Relaxed structures from a DFT study of InP (F-43m) with Se on 3.12% of the P sites (6.1×10²⁰ cm⁻³); periodic array of neutral dopants, at the undoped r2SCAN+rVV10 lattice

They can include metastable forms, forms that only their symmetry keeps from distorting, and reference structures, such as a clean host or a free molecule. Many lattices were held, and may come from another functional.

A doped cell (32 In, 31 P and 1 Se atoms), relaxed in r2SCAN on the undoped crystal's lattice:
64
Lattice="11.7714 0 0 0 11.7714 0 0 0 11.7714" pbc="T T T"
In 5.896 -0.001 0.008
In 2.947 2.945 0.013
In 8.823 2.949 0.005
In 0 5.895 0.008
In 5.889 5.889 -0.001
In 2.95 8.824 0.008
In 8.827 8.828 0
In 0 11.77 0.013
P 1.473 1.473 1.47
P 7.362 1.473 1.47
P 4.419 4.42 1.471
P 10.299 4.418 1.469
P 1.473 7.361 1.469
P 7.358 7.358 1.471
P 4.421 10.3 1.47
P 10.298 10.298 1.472
In 2.946 0 2.928
In 0.001 2.946 2.928
In 5.898 2.949 2.93
In 2.948 5.898 2.931
In 8.828 5.889 2.941
In 0 8.823 2.934
In 5.889 8.828 2.941
In 8.823 11.77 2.935
P 4.431 1.461 4.397
P 10.29 1.489 4.401
P 1.459 4.432 4.398
P 7.357 4.418 4.411
P 4.42 7.356 4.411
P 10.299 7.361 4.41
P 1.489 10.288 4.4
P 7.36 10.3 4.411
In 3.039 3.039 5.792
In 11.683 11.683 5.794
In 5.899 0.001 5.883
In 8.816 2.945 5.885
In 0.001 5.903 5.883
In 5.9 5.899 5.881
In 2.947 8.816 5.883
In 8.824 8.824 5.881
P 10.289 4.43 7.339
P 4.431 10.287 7.341
Se 1.476 1.476 7.352
P 7.357 1.472 7.357
P 4.433 4.432 7.37
P 1.473 7.36 7.357
P 7.362 7.361 7.356
P 10.289 10.289 7.372
In 8.818 0.001 8.831
In 5.9 2.946 8.829
In 2.947 5.901 8.828
In 8.823 5.895 8.831
In -0.001 8.816 8.831
In 5.896 8.82 8.831
In 11.684 3.037 8.916
In 3.036 11.683 8.917
P 4.43 1.488 10.313
P 10.291 1.459 10.312
P 1.489 4.429 10.313
P 7.36 4.419 10.3
P 4.418 7.362 10.301
P 10.299 7.356 10.303
P 1.46 10.288 10.312
P 7.355 10.3 10.301
